Relaxed structures: In5Ga2P2As5

One point defect at a time was put into In5Ga2P2As5: Ga vacancy; As-on-In antisite (next to 3 As and 1 P). The perfect cell has 28 atoms. Its lattice was held, and the atoms relaxed.

In5Ga2P2As5 (Imm2), relaxed in PBEsol (our DFT code):
{"group": "Imm2", "cell": {"a": 4.173, "b": 29.18, "c": 5.907}, "sites": [["As", "2b", 0, 0.5, 0.9883], ["As", "4d", 0, 0.0716, 0.0274], ["As", "4d", 0, 0.2145, 0.9875], ["Ga", "4d", 0, 0.4294, 0.7571], ["In", "2a", 0, 0, 0.758], ["In", "4d", 0, 0.1402, 0.7387], ["In", "4d", 0, 0.2908, 0.7506], ["P", "4d", 0, 0.3634, 0.9906]]}

In5Ga2P2As5 (started in Imm2), relaxed in LDA (CP2K):
{"group": "Cm", "cell": {"a": 7.187, "b": 28.983, "c": 4.145, "beta": 125.22}, "sites": [["As", "2a", 0.0117, 0, 0.0118], ["As", "4b", 0.0123, 0.2855, 0.0121], ["As", "4b", 0.4728, 0.0716, 0.9731], ["Ga", "4b", 0.2432, 0.0705, 0.2435], ["In", "2a", 0.2423, 0.5, 0.2423], ["In", "4b", 0.249, 0.2092, 0.2489], ["In", "4b", 0.2612, 0.3598, 0.2611], ["P", "4b", 0.0095, 0.1366, 0.0094]]}

A neutral Ga vacancy in In5Ga2P2As5 (Imm2), 28-atom cell, relaxed in PBEsol (our DFT code):
27
Lattice="-4.1729 0 -5.9073 -4.1729 0 5.9073 2.0865 14.5899 -2.9537" pbc="T T T"
As -4.269 12.531 -5.588
In -2.097 4.057 -4.499
In -2.091 8.529 -4.387
Ga -2.084 12.545 -4.406
As -2.091 6.252 -3.026
As -2.084 14.579 -2.975
P -2.087 10.645 -2.947
As -6.238 2.031 -2.829
As -2.106 2.017 -2.824
In 0.005 6.096 -1.45
In -4.238 10.619 -1.535
In 0.063 10.603 -1.533
In -4.287 14.477 -1.467
In 0.121 14.481 -1.47
Ga -4.172 2.036 -1.429
In -4.182 6.154 -1.445
P -0.001 3.899 -0.092
P -4.174 3.997 -0.06
As -4.169 8.41 -0.06
As -0.007 8.376 -0.069
As -4.07 12.533 0.322
In -2.078 4.09 1.413
In -2.084 8.67 1.554
As -2.081 14.161 2.585
P -2.09 10.923 2.794
As -2.087 6.316 2.858
Ga -4.171 1.881 4.465

A neutral Ga vacancy in In5Ga2P2As5 (Imm2), 28-atom cell, relaxed in LDA (CP2K):
27
Lattice="-4.1453 0 -5.871 -4.1453 0 5.871 2.0727 14.4913 -2.9355" pbc="T T T"
As -4.247 12.451 -5.544
In -2.085 4.028 -4.471
In -2.077 8.471 -4.355
Ga -2.069 12.464 -4.379
As -2.077 6.208 -3.005
As -2.071 14.481 -2.951
P -2.073 10.577 -2.925
As -6.194 2.012 -2.817
As -2.095 1.996 -2.811
In 0.065 10.538 -1.518
In -4.21 10.555 -1.521
In -4.264 14.372 -1.465
In 0.124 14.377 -1.466
Ga -4.145 2.02 -1.42
In -4.156 6.116 -1.435
In 0.006 6.055 -1.439
P -0.002 3.865 -0.096
P -4.147 3.969 -0.061
As -0.005 8.323 -0.067
As -4.143 8.358 -0.058
As -4.036 12.453 0.328
In -2.064 4.065 1.405
In -2.07 8.617 1.543
As -2.069 14.045 2.557
As -2.074 6.278 2.84
P -2.074 10.865 2.772
Ga -4.144 1.857 4.43

A neutral As-on-In antisite (next to 3 As and 1 P) in In5Ga2P2As5 (Imm2), 28-atom cell, relaxed in PBEsol (our DFT code):
28
Lattice="-4.1729 0 -5.9073 -4.1729 0 5.9073 2.0865 14.5899 -2.9537" pbc="T T T"
As -4.178 12.498 -5.733
In -2.086 4.075 -4.503
In -2.088 8.482 -4.42
Ga -2.087 12.536 -4.393
As -2.086 6.25 -3.04
P -2.085 10.606 -3.013
As -2.086 14.586 -3.019
As -6.261 2.086 -2.794
As -2.084 2.088 -2.789
In -4.171 6.092 -1.49
In -0.003 6.107 -1.488
In -4.168 10.512 -1.543
In -0.004 10.513 -1.542
Ga -4.175 2.05 -1.441
In -4.173 14.584 -1.425
In 0.001 14.581 -1.424
P -4.179 3.978 -0.064
P 0.007 3.997 -0.063
As -4.135 8.321 -0.064
As -0.043 8.328 -0.056
As -4.166 12.5 0.175
In -2.086 4.064 1.393
As -2.09 8.479 1.49
Ga -2.085 12.555 1.541
As -2.087 6.253 2.846
P -2.085 10.636 2.912
Ga -4.171 2.07 4.473
As -4.173 0.023 5.845

A neutral As-on-In antisite (next to 3 As and 1 P) in In5Ga2P2As5 (Imm2), 28-atom cell, relaxed in LDA (CP2K):
28
Lattice="-4.1453 0 -5.871 -4.1453 0 5.871 2.0727 14.4913 -2.9355" pbc="T T T"
As -4.151 12.414 -5.698
In -2.072 4.048 -4.475
In -2.074 8.425 -4.392
Ga -2.072 12.452 -4.368
As -2.073 6.207 -3.02
P -2.072 10.536 -2.996
As -2.072 14.487 -3.001
As -6.219 2.07 -2.777
As -2.069 2.074 -2.774
In -4.144 6.051 -1.48
In -0.003 6.066 -1.478
In -4.14 10.44 -1.533
In -0.006 10.441 -1.531
Ga -4.145 2.035 -1.433
In -4.145 14.486 -1.418
In 0 14.482 -1.416
P -4.151 3.949 -0.064
P 0.006 3.969 -0.063
As -4.112 8.264 -0.064
As -0.041 8.272 -0.057
As -4.137 12.416 0.172
In -2.073 4.036 1.385
As -2.077 8.42 1.481
Ga -2.071 12.473 1.533
As -2.074 6.208 2.83
P -2.072 10.569 2.897
Ga -4.142 2.057 4.444
As -4.145 0.024 5.811
